Crystal record: SnPb7S2Se2Te4 (I4mm)

SnPb7S2Se2Te4 was derived from Ge4SSeTe2 (P4/mmm; itself made from GeSe by substitution) by replacing Ge by Pb, then rearranging the S and Te atoms into a pattern of space group P4mm, then replacing 12.5% of the Pb by Sn in an ordered pattern.

PBEsol: plane-wave DFT (VASP), gave the structure
HSE06: hybrid DFT (VASP), at the PBEsol geometry
PET-OMat-S: machine-learned potential, relaxed for itself

Computing times, on virtual CPUs of a shared Intel Xeon server
Method | k-points | One run
PBEsol (VASP) | 4×4×4 | 3.6 min on 2 CPUs
r2SCAN (VASP) | 4×4×4 | 3.5 min on 4 CPUs
rMS-RPBEl (VASP) | 4×4×4 | 3.6 min on 4 CPUs
HSE06 (VASP) | 2×2×2 | 2.2 min on 16 CPUs
PET-OMat-S | n/a | under 1 s on 1 CPU
One run is the wall time to compute the 16-atom cell from scratch, at fixed geometry with those k-points, plus any analysis of its bands, orbitals and charges, which differs between methods.

A machine-learned potential finds that this structure, once disturbed, distorts and gains at least 6 meV per atom. Spin-orbit coupling is left out of the properties listed below, though the crystal holds Pb and Te. The formation energy's elemental references include the S8 molecule.

data_SnPb7S2Se2Te4
_symmetry_space_group_name_H-M 'I4mm'
_symmetry_Int_Tables_number 107
_cell_length_a 6.234
_cell_length_b 6.234
_cell_length_c 24.762
_cell_angle_alpha 90
_cell_angle_beta 90
_cell_angle_gamma 90
loop_
_atom_site_label
_atom_site_fract_x
_atom_site_fract_y
_atom_site_fract_z
Te1 0 0.5 0.4996
Sn1 0 0 0.5105
Pb1 0 0 0.0109
Pb2 0 0.5 0.1274
Pb3 0 0 0.7456
Pb4 0 0 0.247
Pb5 0 0.5 0.3698
Se1 0 0.5 0.2478
S1 0 0 0.6213
S2 0 0 0.1263
Te2 0 0 0.8727
Te3 0 0 0.3763

Sn has 1 S at 2.74 and 5 Te at 3.13 to 3.32 Å.

Property | Method and value
Band gap (eV) | HSE06 gives 0.25
Formation energy (eV/atom) | PBEsol gives −0.410, PET-OMat-S gives −0.441
Volume per atom (Å³) | PBEsol gives 30.07, PET-OMat-S gives 32.01

At 0 K, PET-OMat-S finds it unstable, with imaginary vibration at the zone centre (down to 73i cm⁻¹).